Relaxed structures: SrTa2V2O11

In SrTa2V2O11, one Ta atom in 4 (site 2 of 2) was replaced by Zr, Nb or Re. All runs used one cell of 32 atoms, in which the atoms and the lattice relaxed.

SrTa2V2O11 (Cm), relaxed in r2SCAN:
{"group": "Cm", "cell": {"a": 9.527, "b": 5.549, "c": 9.514, "beta": 109.22}, "sites": [["O", "2a", 0.0985, 0.5, 0.9942], ["O", "2a", 0.2301, 0, 0.2701], ["O", "2a", 0.2448, 0.5, 0.7883], ["O", "2a", 0.2714, 0, 0.0066], ["O", "2a", 0.4277, 0.5, 0.4706], ["O", "4b", 0.192, 0.2504, 0.5155], ["O", "4b", 0.4727, 0.2594, 0.7454], ["O", "4b", 0.473, 0.2597, 0.2268], ["Sr", "2a", 0.4988, 0.5, 0], ["Ta", "2a", 0.0847, 0, 0.3892], ["Ta", "2a", 0.3255, 0.5, 0.6119], ["V", "2a", 0.072, 0.5, 0.8155], ["V", "2a", 0.3644, 0, 0.1852]]}

SrTa2V2O11 (Cm), relaxed in r2SCAN+rVV10:
{"group": "Cm", "cell": {"a": 9.486, "b": 5.536, "c": 9.442, "beta": 109.16}, "sites": [["O", "2a", 0.0975, 0.5, 0.9964], ["O", "2a", 0.232, 0, 0.2715], ["O", "2a", 0.2473, 0.5, 0.7918], ["O", "2a", 0.271, 0, 0.004], ["O", "2a", 0.4224, 0.5, 0.4656], ["O", "4b", 0.1894, 0.2502, 0.5182], ["O", "4b", 0.474, 0.2596, 0.7444], ["O", "4b", 0.4742, 0.2596, 0.2252], ["Sr", "2a", 0.4999, 0.5, 0], ["Ta", "2a", 0.0846, 0, 0.3894], ["Ta", "2a", 0.3253, 0.5, 0.612], ["V", "2a", 0.073, 0.5, 0.8167], ["V", "2a", 0.3652, 0, 0.1838]]}

SrTa2V2O11 (Cm), relaxed in HISS:
{"group": "Cm", "cell": {"a": 9.499, "b": 5.522, "c": 9.513, "beta": 109.34}, "sites": [["O", "2a", 0.1013, 0.5, 0.9904], ["O", "2a", 0.2271, 0, 0.2665], ["O", "2a", 0.2408, 0.5, 0.784], ["O", "2a", 0.2737, 0, 0.0107], ["O", "2a", 0.4335, 0.5, 0.4758], ["O", "4b", 0.1952, 0.2506, 0.5126], ["O", "4b", 0.4708, 0.2588, 0.2283], ["O", "4b", 0.4714, 0.2584, 0.7478], ["Sr", "2a", 0.4964, 0.5, 0.0001], ["Ta", "2a", 0.0854, 0, 0.389], ["Ta", "2a", 0.3265, 0.5, 0.6119], ["V", "2a", 0.071, 0.5, 0.8145], ["V", "2a", 0.3631, 0, 0.1864]]}

Zr substituting for Ta (site 2 of 2) in SrTa2V2O11 (Cm), 1 in 4, spin-polarized, relaxed in r2SCAN:
32
Lattice="-0.0239 -5.5665 0.0054 -1.5958 2.7851 -9.0719 9.6054 0.0412 -0.0108" pbc="T T T"
O 4.357 -2.567 -9.061
Sr 3.156 -0.244 -9.056
O 0.958 -2.647 -9.024
O 5.798 0.121 -9.008
V 1.252 -2.829 -7.421
V 6.08 0.005 -7.405
O 2.171 1.265 -7.179
O 7.019 -1.436 -7.108
O 2.145 -1.423 -6.902
O 6.941 1.445 -6.915
O -0.311 -2.896 -6.699
O 4.503 -0.081 -6.694
Ta 7.559 -2.726 -5.573
Ta 2.776 0.026 -5.579
O 5.891 -2.543 -4.782
O 1.02 0.181 -4.804
O 3.395 -4.043 -4.638
O 8.327 -1.273 -4.574
O 8.19 -4.06 -4.358
O 3.359 -1.212 -4.323
Ta -0.41 0.057 -3.55
Zr 4.374 -2.722 -3.455
O 0.589 -1.366 -2.448
O 5.336 -4.255 -2.329
O 0.47 -4.255 -2.221
O 5.337 -1.499 -2.018
O 7.849 -0.084 -2.024
O 2.941 -2.868 -1.864
V 1.227 -2.771 -1.679
V 6.138 -0.025 -1.61
O 0.873 -2.59 -0.087
Sr 9.543 -0.086 -0.026

Zr substituting for Ta (site 2 of 2) in SrTa2V2O11 (Cm), 1 in 4, spin-polarized, relaxed in PBEsol:
32
Lattice="-0.0257 -5.5633 0.0084 -1.5904 2.7879 -9.0255 9.6047 0.0444 -0.0154" pbc="T T T"
O 0.927 -2.664 -9.002
O 4.347 -2.547 -8.994
Sr 3.193 -0.221 -9.013
O 5.79 0.132 -8.986
V 1.246 -2.813 -7.399
V 6.08 0.013 -7.381
O 7.016 -1.435 -7.082
O 2.181 1.284 -7.143
O 2.138 -1.394 -6.914
O 6.951 1.448 -6.899
O -0.311 -2.882 -6.669
O 4.504 -0.07 -6.677
Ta 2.767 0.037 -5.561
Ta 7.553 -2.712 -5.55
O 5.889 -2.559 -4.753
O 1.025 0.17 -4.772
O 3.413 -4.069 -4.584
O 8.322 -1.275 -4.537
O 8.201 -4.059 -4.348
O 3.353 -1.248 -4.344
Ta -0.406 0.051 -3.521
Zr 4.372 -2.718 -3.436
O 0.587 -1.366 -2.42
O 5.344 -4.225 -2.298
O 0.476 -4.254 -2.194
O 5.326 -1.475 -2.012
O 7.855 -0.066 -1.993
O 2.951 -2.856 -1.833
V 1.235 -2.772 -1.653
V 6.141 -0.01 -1.592
O 0.871 -2.583 -0.063
Sr 9.561 -0.107 -0.027

Zr substituting for Ta (site 2 of 2) in SrTa2V2O11 (Cm), 1 in 4, spin-polarized, relaxed in r2SCAN+rVV10:
32
Lattice="-0.0293 -5.5485 -0.0015 -1.5908 2.7634 -9.0007 9.5672 0.0507 -0.0063" pbc="T T T"
O 0.967 -2.614 -8.972
O 4.326 -2.583 -8.964
Sr 3.126 -0.286 -8.982
O 5.754 0.097 -8.972
V 1.254 -2.834 -7.371
V 6.054 0.012 -7.37
O 2.164 1.232 -7.151
O 7.015 -1.409 -7.066
O 6.909 1.462 -6.905
O 2.157 -1.45 -6.82
O -0.308 -2.909 -6.65
O 4.493 -0.085 -6.629
Ta 7.513 -2.716 -5.54
Ta 2.763 0.028 -5.524
O 5.828 -2.513 -4.796
O 0.987 0.188 -4.802
O 3.337 -3.993 -4.618
O 8.288 -1.294 -4.513
O 8.092 -4.069 -4.324
O 3.333 -1.168 -4.225
Ta -0.412 0.047 -3.528
Zr 4.358 -2.715 -3.432
O 0.614 -1.339 -2.423
O 5.314 -4.261 -2.323
O 0.456 -4.222 -2.227
O 5.33 -1.516 -1.989
O 7.832 -0.089 -1.975
O 2.935 -2.869 -1.832
V 1.226 -2.759 -1.658
V 6.121 -0.04 -1.577
O 0.861 -2.59 -0.067
Sr 9.531 -0.046 -0.026

Zr substituting for Ta (site 2 of 2) in SrTa2V2O11 (Cm), 1 in 4, spin-polarized, relaxed in HISS:
32
Lattice="-0.0369 -5.5517 0.0006 -1.5858 2.7661 -9.0964 9.5243 0.064 0" pbc="T T T"
Sr 3.076 -0.264 -9.09
O 0.966 -2.669 -9.001
O 5.709 0.149 -8.937
V 1.214 -2.903 -7.436
V 6.017 0.067 -7.371
O 2.073 1.167 -7.221
O 6.916 -1.38 -7.073
O 6.901 1.475 -6.952
O 2.164 -1.522 -6.874
O -0.327 -2.899 -6.75
O 4.453 0.041 -6.628
Ta 7.479 -2.679 -5.569
Ta 2.71 -0.13 -5.641
O 3.307 -3.936 -4.75
O 5.802 -2.638 -4.809
O 1.088 0.222 -4.746
O 8.246 -1.24 -4.586
O 8.145 -4.027 -4.4
O 3.399 -1.147 -4.298
Ta -0.412 0.046 -3.571
Zr 4.399 -2.627 -3.398
O 0.556 -1.385 -2.481
O 5.271 -4.237 -2.33
O 0.42 -4.247 -2.215
O 2.882 -2.907 -1.964
O 5.295 -1.474 -1.975
O 7.77 -0.043 -2.037
V 1.188 -2.78 -1.727
V 6.095 0.01 -1.61
O 0.893 -2.578 -0.158
O 5.923 -5.281 -0.029
Sr 9.439 -0.046 -0.017

Nb substituting for Ta (site 2 of 2) in SrTa2V2O11 (Cm), 1 in 4, relaxed in r2SCAN:
32
Lattice="0 -5.5494 0 -1.6202 2.7747 -8.9856 9.5279 0 0.0165" pbc="T T T"
O 0.939 -2.775 -8.923
O 5.715 0 -8.908
V 1.27 -2.775 -7.322
V 6.036 0 -7.303
O 6.939 -1.441 -6.928
O 2.175 -1.334 -6.947
O 2.175 1.334 -6.947
O 6.939 1.441 -6.928
O -0.273 -2.775 -6.554
O 4.488 0 -6.543
Ta 7.504 -2.775 -5.47
Ta 2.718 0 -5.492
O 0.973 0 -4.758
O 5.737 -2.775 -4.748
O 3.348 -4.159 -4.348
O 8.117 -4.164 -4.335
O 3.348 -1.39 -4.348
O 8.117 -1.385 -4.335
Nb 4.319 -2.775 -3.499
Ta -0.442 0 -3.474
O 0.545 -4.215 -2.287
O 5.305 -4.112 -2.277
O 5.305 -1.437 -2.277
O 0.545 -1.334 -2.287
O 2.995 -2.775 -1.886
O 7.764 0 -1.889
V 1.27 -2.775 -1.651
V 6.026 0 -1.647
O 0.952 -2.775 -0.047
Sr 4.762 -2.775 -0.01
O 5.715 0 -0.041
Sr 9.508 0 0.017

Nb substituting for Ta (site 2 of 2) in SrTa2V2O11 (Cm), 1 in 4, relaxed in PBEsol:
32
Lattice="0 -5.5461 0 -1.6179 2.773 -8.9369 9.5288 0 0.0139" pbc="T T T"
Sr -1.617 -2.773 -8.934
O 0.93 -2.773 -8.901
O 5.705 0 -8.888
V 1.267 -2.773 -7.299
V 6.033 0 -7.283
O 6.936 -1.443 -6.908
O 2.171 -1.33 -6.923
O 2.171 1.33 -6.923
O 6.936 1.443 -6.908
O -0.28 -2.773 -6.541
O 4.482 0 -6.531
Ta 7.499 -2.773 -5.454
Ta 2.717 0 -5.473
O 5.748 -2.773 -4.706
O 0.987 0 -4.714
O 3.363 -4.156 -4.333
O 8.131 -4.162 -4.322
O 3.363 -1.39 -4.333
O 8.131 -1.385 -4.322
Nb 4.316 -2.773 -3.467
Ta -0.445 0 -3.443
O 0.542 -4.213 -2.257
O 5.302 -4.108 -2.252
O 5.302 -1.438 -2.252
O 0.542 -1.333 -2.257
O 3 -2.773 -1.866
O 7.766 0 -1.865
V 1.271 -2.773 -1.626
V 6.025 0 -1.624
O 0.952 -2.773 -0.022
Sr 4.78 -2.773 -0.01
O 5.708 0 -0.019

Nb substituting for Ta (site 2 of 2) in SrTa2V2O11 (Cm), 1 in 4, relaxed in r2SCAN+rVV10:
32
Lattice="0 -5.536 0 -1.6235 2.768 -8.921 9.4866 0 0.0274" pbc="T T T"
O 0.931 -2.768 -8.881
O 5.685 0 -8.86
V 1.269 -2.768 -7.28
V 6.013 0 -7.256
O 6.916 -1.437 -6.882
O 2.173 -1.331 -6.906
O 2.173 1.331 -6.906
O 6.916 1.437 -6.882
O -0.267 -2.768 -6.496
O 4.473 0 -6.479
Ta 7.464 -2.768 -5.42
Ta 2.699 0 -5.446
O 0.932 0 -4.762
O 5.675 -2.768 -4.747
O 3.297 -4.15 -4.289
O 8.046 -4.153 -4.271
O 3.297 -1.386 -4.289
O 8.046 -1.383 -4.271
Nb 4.295 -2.768 -3.468
Ta -0.446 0 -3.449
O 0.552 -4.206 -2.276
O 5.292 -4.1 -2.261
O 5.292 -1.435 -2.261
O 0.552 -1.33 -2.276
O 2.99 -2.768 -1.841
O 7.738 0 -1.837
V 1.267 -2.768 -1.625
V 6.002 0 -1.616
O 0.933 -2.768 -0.024
Sr 4.753 -2.768 -0.004
O 5.674 0 -0.013
Sr 9.481 0 0.028

Nb substituting for Ta (site 2 of 2) in SrTa2V2O11 (Cm), 1 in 4, relaxed in HISS:
32
Lattice="0 -5.5208 0 -1.6008 2.7604 -8.9728 9.4958 0 0.0017" pbc="T T T"
O 0.962 -2.76 -8.876
O 5.718 0 -8.87
V 1.262 -2.76 -7.302
V 6.01 0 -7.293
O 6.9 -1.43 -6.917
O 2.153 -1.331 -6.925
O 2.153 1.331 -6.925
O 6.9 1.43 -6.917
O -0.281 -2.76 -6.578
O 4.466 0 -6.573
Ta 7.494 -2.76 -5.477
Ta 2.725 0 -5.49
O 5.761 -2.76 -4.702
O 1.019 0 -4.703
O 3.386 -4.134 -4.371
O 8.135 -4.144 -4.368
O 3.386 -1.387 -4.371
O 8.135 -1.377 -4.368
Nb 4.32 -2.76 -3.508
Ta -0.427 0 -3.467
O 0.526 -4.188 -2.262
O 5.269 -4.096 -2.265
O 5.269 -1.425 -2.265
O 0.526 -1.333 -2.262
O 2.966 -2.76 -1.932
O 7.716 0 -1.937
V 1.266 -2.76 -1.66
V 5.998 0 -1.667
O 0.993 -2.76 -0.081
O 5.727 0 -0.086
Sr 4.719 -2.76 -0.021
Sr 9.45 0 0.002

Re substituting for Ta (site 2 of 2) in SrTa2V2O11 (Cm), 1 in 4, spin-polarized, relaxed in r2SCAN:
32
Lattice="0 -5.5327 0 -1.5926 2.7663 -8.9693 9.5017 0 -0.0082" pbc="T T T"
O 5.662 0 -8.951
O 0.996 -2.766 -8.891
Sr 3.094 0 -8.945
V 6.025 0 -7.352
V 1.286 -2.766 -7.276
O 6.925 -1.442 -6.978
O 6.925 1.442 -6.978
O 2.2 -1.329 -6.888
O 2.2 1.329 -6.888
O -0.26 -2.766 -6.546
O 4.51 0 -6.544
Ta 7.422 -2.766 -5.5
Ta 2.767 0 -5.45
O 5.718 -2.766 -4.74
O 1.023 0 -4.7
O 8.101 -4.155 -4.379
O 8.101 -1.378 -4.379
O 3.424 -4.129 -4.326
O 3.424 -1.404 -4.326
Ta -0.45 0 -3.499
Re 4.324 -2.766 -3.429
O 0.532 -4.2 -2.274
O 5.272 -4.098 -2.341
O 5.272 -1.435 -2.341
O 0.532 -1.332 -2.274
O 3.004 -2.766 -1.934
O 7.732 0 -1.917
V 1.264 -2.766 -1.658
V 6.005 0 -1.679
O 5.682 0 -0.076
O 0.997 -2.766 -0.043
Sr 0.017 0 -0.008

Re substituting for Ta (site 2 of 2) in SrTa2V2O11 (Cm), 1 in 4, spin-polarized, relaxed in PBEsol:
32
Lattice="0 -5.5189 0 -1.5978 2.7595 -8.9231 9.5115 0 -0.0045" pbc="T T T"
O 0.979 -2.759 -8.875
Sr 3.099 0 -8.889
V 1.279 -2.759 -7.26
V 6.01 0 -7.328
O 6.91 -1.442 -6.946
O 2.183 -1.324 -6.87
O 2.183 1.324 -6.87
O 6.91 1.442 -6.946
O -0.283 -2.759 -6.534
O 4.494 0 -6.53
Ta 7.458 -2.759 -5.488
Ta 2.766 0 -5.417
O 5.744 -2.759 -4.667
O 1.038 0 -4.637
O 8.121 -4.144 -4.356
O 8.121 -1.375 -4.356
O 3.439 -4.107 -4.321
O 3.439 -1.412 -4.321
Ta -0.453 0 -3.452
Re 4.354 -2.759 -3.408
O 5.262 -4.103 -2.337
O 5.262 -1.416 -2.337
O 0.532 -4.189 -2.234
O 0.532 -1.33 -2.234
O 3.022 -2.759 -1.948
O 7.747 0 -1.881
V 1.281 -2.759 -1.631
V 6.011 0 -1.647
O 1.032 -2.759 -0.012
O 7.239 -2.759 -0.006
Sr 0.034 0 -0.003
O 5.647 0 -0.049

Re substituting for Ta (site 2 of 2) in SrTa2V2O11 (Cm), 1 in 4, spin-polarized, relaxed in r2SCAN+rVV10:
32
Lattice="0 -5.5199 0 -1.5968 2.76 -8.9092 9.4657 0 0.0026" pbc="T T T"
O 0.985 -2.76 -8.853
Sr 3.086 0 -8.881
V 6.004 0 -7.309
V 1.282 -2.76 -7.238
O 6.904 -1.438 -6.935
O 2.197 -1.327 -6.853
O 2.197 1.327 -6.853
O 6.904 1.438 -6.935
O -0.256 -2.76 -6.491
O 4.496 0 -6.489
Ta 7.382 -2.76 -5.454
Ta 2.747 0 -5.411
O 5.662 -2.76 -4.731
O 0.986 0 -4.704
O 3.382 -4.12 -4.276
O 8.036 -4.144 -4.32
O 3.382 -1.4 -4.276
O 8.036 -1.376 -4.32
Ta -0.457 0 -3.473
Re 4.299 -2.76 -3.396
O 0.541 -4.192 -2.265
O 5.262 -4.088 -2.321
O 5.262 -1.432 -2.321
O 0.541 -1.328 -2.265
O 3.001 -2.76 -1.885
O 7.713 0 -1.865
V 1.26 -2.76 -1.634
V 5.985 0 -1.646
O 0.974 -2.76 -0.021
O 7.235 -2.76 0
Sr 0.026 0 -0.009
O 5.649 0 -0.046

Re substituting for Ta (site 2 of 2) in SrTa2V2O11 (Cm), 1 in 4, spin-polarized, relaxed in HISS:
32
Lattice="0 -5.5049 0 -1.5579 2.7525 -8.9699 9.4698 0 -0.0394" pbc="T T T"
Sr 3.101 0 -8.974
O 1.036 -2.752 -8.857
O 5.692 0 -8.941
V 6.017 0 -7.369
V 1.285 -2.752 -7.27
O 6.908 -1.428 -7
O 6.908 1.428 -7
O 2.193 -1.325 -6.872
O 2.193 1.325 -6.872
O -0.246 -2.752 -6.592
O 4.493 0 -6.616
Ta 7.4 -2.752 -5.523
Ta 2.777 0 -5.482
O 5.753 -2.752 -4.75
O 1.085 0 -4.66
O 3.482 -4.118 -4.36
O 8.138 -4.134 -4.442
O 3.482 -1.387 -4.36
O 8.138 -1.371 -4.442
Ta -0.422 0 -3.506
Re 4.312 -2.752 -3.449
O 5.248 -4.047 -2.293
O 5.248 -1.458 -2.293
O 0.502 -4.176 -2.25
O 0.502 -1.329 -2.25
O 2.95 -2.752 -1.966
O 7.664 0 -2.005
V 1.25 -2.752 -1.665
V 5.971 0 -1.715
O 1.021 -2.752 -0.077
O 5.732 0 -0.135
Sr 9.45 0 -0.052
